Relaxed structures: PdAl

In PdAl, one Al atom in 16 was replaced by Fe, Co or Cu. All runs used one cell of 32 atoms, in which the atoms and the lattice relaxed.

Fe substituting for Al in PdAl (P213), 1 in 16, spin-polarized, relaxed in r2SCAN:
{"group": "R3", "cell": {"a": 13.729, "c": 8.464}, "sites": [["Al", "9b", 0.0001, 0.5003, 0.5943], ["Al", "9b", 0.0202, 0.3852, 0.135], ["Al", "9b", 0.0205, 0.8846, 0.1363], ["Al", "9b", 0.0316, 0.8147, 0.4696], ["Al", "9b", 0.1877, 0.718, 0.4674], ["Fe", "3a", 0, 0, 0.5979], ["Pd", "3a", 0, 0, 0.9055], ["Pd", "9b", 0.0489, 0.7003, 0.6997], ["Pd", "9b", 0.0495, 0.2009, 0.7008], ["Pd", "9b", 0.1338, 0.0165, 0.3649], ["Pd", "9b", 0.1512, 0.4502, 0.6998], ["Pd", "9b", 0.1664, 0.3336, 0.2313]]}

Fe substituting for Al in PdAl (P213), 1 in 16, spin-polarized, relaxed in PBEsol:
{"group": "R3", "cell": {"a": 13.684, "c": 8.432}, "sites": [["Al", "9b", 0.0204, 0.3853, 0.1348], ["Al", "9b", 0.0206, 0.8848, 0.1363], ["Al", "9b", 0.0312, 0.8151, 0.4704], ["Al", "9b", 0.1665, 0.833, 0.9274], ["Al", "9b", 0.1883, 0.7177, 0.4661], ["Fe", "3a", 0, 0, 0.5992], ["Pd", "3a", 0, 0, 0.9058], ["Pd", "9b", 0.0001, 0.4997, 0.8979], ["Pd", "9b", 0.0486, 0.7001, 0.6995], ["Pd", "9b", 0.0493, 0.2013, 0.7008], ["Pd", "9b", 0.1335, 0.0164, 0.3654], ["Pd", "9b", 0.1514, 0.4502, 0.6997]]}

Fe substituting for Al in PdAl (P213), 1 in 16, spin-polarized, relaxed in r2SCAN+rVV10:
{"group": "R3", "cell": {"a": 13.693, "c": 8.439}, "sites": [["Al", "9b", 0.0001, 0.5003, 0.5943], ["Al", "9b", 0.0201, 0.3852, 0.135], ["Al", "9b", 0.0205, 0.8846, 0.1363], ["Al", "9b", 0.0316, 0.8147, 0.4696], ["Al", "9b", 0.1876, 0.718, 0.4673], ["Fe", "3a", 0, 0, 0.5979], ["Pd", "3a", 0, 0, 0.9053], ["Pd", "9b", 0.049, 0.7002, 0.6996], ["Pd", "9b", 0.0495, 0.2008, 0.7007], ["Pd", "9b", 0.1337, 0.0165, 0.3649], ["Pd", "9b", 0.1511, 0.4502, 0.6998], ["Pd", "9b", 0.1664, 0.3335, 0.2315]]}

Fe substituting for Al in PdAl (P213), 1 in 16, spin-polarized, relaxed in HSE06:
{"group": "R3", "cell": {"a": 13.72, "c": 8.479}, "sites": [["Al", "9b", 0.0004, 0.5005, 0.5935], ["Al", "9b", 0.0206, 0.3855, 0.1355], ["Al", "9b", 0.0211, 0.8849, 0.1369], ["Al", "9b", 0.0316, 0.814, 0.4697], ["Al", "9b", 0.188, 0.7185, 0.4682], ["Fe", "3a", 0, 0, 0.5953], ["Pd", "3a", 0, 0, 0.9052], ["Pd", "9b", 0.0487, 0.7007, 0.7001], ["Pd", "9b", 0.0493, 0.2011, 0.7012], ["Pd", "9b", 0.1338, 0.0159, 0.3645], ["Pd", "9b", 0.1518, 0.4503, 0.7002], ["Pd", "9b", 0.1665, 0.3338, 0.23]]}

Co substituting for Al in PdAl (P213), 1 in 16, spin-polarized, relaxed in r2SCAN:
{"group": "R3", "cell": {"a": 13.731, "c": 8.446}, "sites": [["Al", "9b", 0.0203, 0.3853, 0.1352], ["Al", "9b", 0.0205, 0.8845, 0.1367], ["Al", "9b", 0.0316, 0.8157, 0.4705], ["Al", "9b", 0.1663, 0.8329, 0.928], ["Al", "9b", 0.1896, 0.7172, 0.4641], ["Co", "3a", 0, 0, 0.5968], ["Pd", "3a", 0, 0, 0.9066], ["Pd", "9b", 0.0484, 0.7, 0.7], ["Pd", "9b", 0.05, 0.2026, 0.702], ["Pd", "9b", 0.1349, 0.017, 0.3647], ["Pd", "9b", 0.1516, 0.4505, 0.6993], ["Pd", "9b", 0.1666, 0.3336, 0.2318]]}

Co substituting for Al in PdAl (P213), 1 in 16, spin-polarized, relaxed in PBEsol:
{"group": "R3", "cell": {"a": 13.676, "c": 8.418}, "sites": [["Al", "9b", 0.0205, 0.3854, 0.1348], ["Al", "9b", 0.0207, 0.8849, 0.1363], ["Al", "9b", 0.031, 0.8164, 0.4718], ["Al", "9b", 0.1664, 0.8329, 0.9274], ["Al", "9b", 0.1896, 0.7169, 0.4636], ["Co", "3a", 0, 0, 0.5995], ["Pd", "3a", 0, 0, 0.9074], ["Pd", "9b", 0.0005, 0.4999, 0.8984], ["Pd", "9b", 0.048, 0.6996, 0.6994], ["Pd", "9b", 0.0492, 0.2019, 0.7015], ["Pd", "9b", 0.134, 0.0171, 0.3652], ["Pd", "9b", 0.1515, 0.4501, 0.6994]]}

Co substituting for Al in PdAl (P213), 1 in 16, spin-polarized, relaxed in r2SCAN+rVV10:
{"group": "R3", "cell": {"a": 13.694, "c": 8.422}, "sites": [["Al", "9b", 0, 0.5004, 0.5947], ["Al", "9b", 0.0203, 0.3853, 0.1352], ["Al", "9b", 0.0205, 0.8846, 0.1366], ["Al", "9b", 0.0316, 0.8157, 0.4705], ["Al", "9b", 0.1895, 0.7172, 0.4641], ["Co", "3a", 0, 0, 0.5968], ["Pd", "3a", 0, 0, 0.9065], ["Pd", "9b", 0.0485, 0.6999, 0.6999], ["Pd", "9b", 0.05, 0.2025, 0.7019], ["Pd", "9b", 0.1348, 0.0171, 0.3648], ["Pd", "9b", 0.1515, 0.4505, 0.6993], ["Pd", "9b", 0.1666, 0.3335, 0.2319]]}

Co substituting for Al in PdAl (P213), 1 in 16, spin-polarized, relaxed in HSE06:
{"group": "R3", "cell": {"a": 13.736, "c": 8.459}, "sites": [["Al", "9b", 0.0001, 0.5006, 0.5941], ["Al", "9b", 0.021, 0.3856, 0.1357], ["Al", "9b", 0.021, 0.8846, 0.137], ["Al", "9b", 0.0316, 0.8147, 0.4699], ["Al", "9b", 0.1896, 0.7179, 0.466], ["Co", "3a", 0, 0, 0.5946], ["Pd", "3a", 0, 0, 0.9051], ["Pd", "9b", 0.0483, 0.7008, 0.7008], ["Pd", "9b", 0.05, 0.2035, 0.7029], ["Pd", "9b", 0.1351, 0.0161, 0.3636], ["Pd", "9b", 0.1522, 0.4511, 0.6996], ["Pd", "9b", 0.1669, 0.334, 0.2305]]}

Cu substituting for Al in PdAl (P213), 1 in 16, relaxed in r2SCAN:
{"group": "R3", "cell": {"a": 13.725, "c": 8.443}, "sites": [["Al", "9b", 0.0003, 0.5009, 0.5949], ["Al", "9b", 0.0205, 0.8848, 0.1354], ["Al", "9b", 0.021, 0.386, 0.1353], ["Al", "9b", 0.0313, 0.8169, 0.4713], ["Al", "9b", 0.1889, 0.7173, 0.4657], ["Cu", "3a", 0, 0, 0.5947], ["Pd", "3a", 0, 0, 0.9036], ["Pd", "9b", 0.0482, 0.7002, 0.7003], ["Pd", "9b", 0.0494, 0.2026, 0.7035], ["Pd", "9b", 0.1352, 0.017, 0.3628], ["Pd", "9b", 0.1514, 0.4504, 0.6995], ["Pd", "9b", 0.1666, 0.3335, 0.2321]]}

Cu substituting for Al in PdAl (P213), 1 in 16, relaxed in PBEsol:
{"group": "R3", "cell": {"a": 13.681, "c": 8.418}, "sites": [["Al", "9b", 0.0001, 0.5009, 0.5947], ["Al", "9b", 0.0206, 0.8849, 0.1355], ["Al", "9b", 0.0212, 0.386, 0.1353], ["Al", "9b", 0.0311, 0.817, 0.4717], ["Al", "9b", 0.1893, 0.7172, 0.4652], ["Cu", "3a", 0, 0, 0.5949], ["Pd", "3a", 0, 0, 0.9035], ["Pd", "9b", 0.0001, 0.5, 0.8985], ["Pd", "9b", 0.0479, 0.7002, 0.7003], ["Pd", "9b", 0.0493, 0.2029, 0.7035], ["Pd", "9b", 0.1349, 0.0168, 0.3631], ["Pd", "9b", 0.1516, 0.4505, 0.6995]]}

Cu substituting for Al in PdAl (P213), 1 in 16, relaxed in r2SCAN+rVV10:
{"group": "R3", "cell": {"a": 13.687, "c": 8.419}, "sites": [["Al", "9b", 0.0003, 0.5009, 0.595], ["Al", "9b", 0.0205, 0.8849, 0.1354], ["Al", "9b", 0.0209, 0.3859, 0.1353], ["Al", "9b", 0.0313, 0.8169, 0.4713], ["Al", "9b", 0.1888, 0.7172, 0.4656], ["Cu", "3a", 0, 0, 0.5948], ["Pd", "3a", 0, 0, 0.9034], ["Pd", "9b", 0.0482, 0.7001, 0.7002], ["Pd", "9b", 0.0493, 0.2024, 0.7033], ["Pd", "9b", 0.1351, 0.0171, 0.363], ["Pd", "9b", 0.1513, 0.4504, 0.6995], ["Pd", "9b", 0.1666, 0.3334, 0.2322]]}

Cu substituting for Al in PdAl (P213), 1 in 16, relaxed in HSE06:
{"group": "R3", "cell": {"a": 13.72, "c": 8.456}, "sites": [["Al", "9b", 0.0004, 0.5013, 0.5943], ["Al", "9b", 0.021, 0.8847, 0.1359], ["Al", "9b", 0.0215, 0.3864, 0.1356], ["Al", "9b", 0.0311, 0.8167, 0.4714], ["Al", "9b", 0.1896, 0.7176, 0.4661], ["Cu", "3a", 0, 0, 0.5941], ["Pd", "3a", 0, 0, 0.9044], ["Pd", "9b", 0.0477, 0.7007, 0.7008], ["Pd", "9b", 0.0493, 0.2034, 0.7043], ["Pd", "9b", 0.1355, 0.0165, 0.3617], ["Pd", "9b", 0.152, 0.4507, 0.6995], ["Pd", "9b", 0.1667, 0.3338, 0.2309]]}
